Pd7Cu (I4/mmm)

This crystal was derived from Ag7Cu (I4/mmm) by replacing Ag by Pd.

How was it computed?
We optimised the atoms and lattice with plane-wave PBEsol in our DFT code, keeping the symmetry. For comparison we relaxed it with the machine-learned potential SevenNet-l3i5, r2SCAN (our DFT code) and vdW-DF3-opt2 (Quantum ESPRESSO).

Computing times, on virtual CPUs of a shared AMD EPYC server
Method | k-points | One run
PBEsol (our DFT code) | 9×9×9 | 38 s on 1 CPU
vdW-DF3-opt2 (Quantum ESPRESSO) | 9×9×9 | not given
r2SCAN (our DFT code) | 9×9×9 | 37 s on 1 CPU
RPA@r2SCAN (VASP) | n/a | not given
SevenNet-l3i5 | n/a | under 1 s on 1 CPU
One run is the wall time to compute the 8-atom cell from scratch, at fixed geometry with those k-points, plus any analysis of its bands, orbitals and charges, which differs between methods. The RPA's time for a cell covers about twenty starts of its program, on the primitive cell and several k-meshes, which count as one run.

vdW-DF3-opt2 is a nonlocal van der Waals functional of the third generation, whose exchange and kernel were fitted together to molecular dimers. The density of states is a broadened average over interpolated bands, and can be 20% or more from the value at the Fermi level itself.

Where are the atoms?
The crystal is tetragonal (I4/mmm). Its primitive cell in POSCAR format:
Pd7Cu
1.0
0 -3.8385 0
-3.8385 0 0
1.9193 -1.9193 -7.6996
Cu Pd
1 7
Direct
0 0 0
0.5 0.5 0
0.2512 0.7488 0.4975
0.7488 0.2512 0.5025
0.6217 0.8783 0.7567
0.3783 0.1217 0.2433
0.1217 0.3783 0.7567
0.8783 0.6217 0.2433

What does the calculation predict?
Property | Method and value
Formation energy (eV/atom) | PBEsol gives −0.028, SevenNet-l3i5 gives −0.035, r2SCAN gives −0.036, vdW-DF3-opt2 gives −0.031
Volume per atom (Å³) | PBEsol gives 14.18, SevenNet-l3i5 gives 15.06, r2SCAN gives 14.52, vdW-DF3-opt2 gives 14.56
Bulk modulus (GPa) | PBEsol gives 201, SevenNet-l3i5 gives 158, r2SCAN gives 183
Density of states at E_F (states/eV per atom) | PBEsol gives 1.51, r2SCAN gives 1.43, vdW-DF3-opt2 gives 1.55
Shear modulus (GPa) | PBEsol gives 60, SevenNet-l3i5 gives 50, r2SCAN gives 51
Debye temperature from elasticity (K) | PBEsol gives 312, SevenNet-l3i5 gives 288, r2SCAN gives 288

It has no band gap in PBEsol, and the states at the Fermi level are mainly Pd d. The tight-binding model GFN1-xTB disagrees on the shear modulus, giving 22 GPa.

What is known of its stability?
At 0 K, PBEsol finds no imaginary vibration at the zone centre. The RPA's numerical error is about 5 meV per atom in a crystal with a clear gap and 15 in one without, or at times three times that, so it doesn't resolve smaller differences. In RPA@r2SCAN (VASP), at the PBEsol geometry and so with some strain energy, this crystal's formation energy from the elements is −0.047 eV/atom.